Monoclinic Mo2WRu4Co from first principles

This crystal was modelled from Nb2WRu4Co (C2/m; itself made from NbRu3 by substitution) by replacing Nb by Mo.

How was it computed?
Structure relaxed by r2SCAN in the program VASP. Relaxed separately: PBEsol (Quantum ESPRESSO) and the machine-learned potential PET-OMat-S.

Computing times, on virtual CPUs of a shared Intel Xeon server
Method | k-points | One run
r2SCAN (VASP) | 9×9×10 | not given
PBEsol (Quantum ESPRESSO) | 9×9×10 | 4.7 min on 16 CPUs
PET-OMat-S | n/a | under 1 s on 1 CPU
One run is the wall time to compute the 8-atom cell from scratch, at fixed geometry with those k-points, plus any analysis of its bands, orbitals and charges, which differs between methods.

The properties listed below are for a state with no moment on Co. The density of states is a broadened average over interpolated bands, and can be 20% or more from the value at the Fermi level itself.

Where are the atoms?
The crystal is monoclinic (C2/m). Its primitive cell in extended XYZ format, in Å:
8
Lattice="3.776 -3.8575 -0.007 3.776 3.8575 -0.007 -3.7832 0 3.8451" pbc="T T T"
Co 0 0 0
Mo 1.888 -1.929 -0.003
Mo 1.888 1.929 -0.003
Ru -0.004 1.929 1.919
Ru 1.884 0 1.916
Ru 3.776 0 -0.007
Ru -0.004 -1.929 1.919
W -1.892 0 1.923

What does the calculation predict?
Property | Method and value
Formation energy (eV/atom) | r2SCAN gives 0.095, PBEsol gives 0.050, PET-OMat-S gives 0.055
Volume per atom (Å³) | r2SCAN gives 13.98, PBEsol gives 13.71, PET-OMat-S gives 14.20
Bulk modulus (GPa) | PET-OMat-S gives 271
Density of states at E_F (states/eV per atom) | r2SCAN gives 0.83, PBEsol gives 0.87

It has no band gap in r2SCAN.

What is known of its stability?
At 0 K, PET-OMat-S finds no imaginary vibration in a supercell of 64 atoms. In r2SCAN it is unstable against its elements.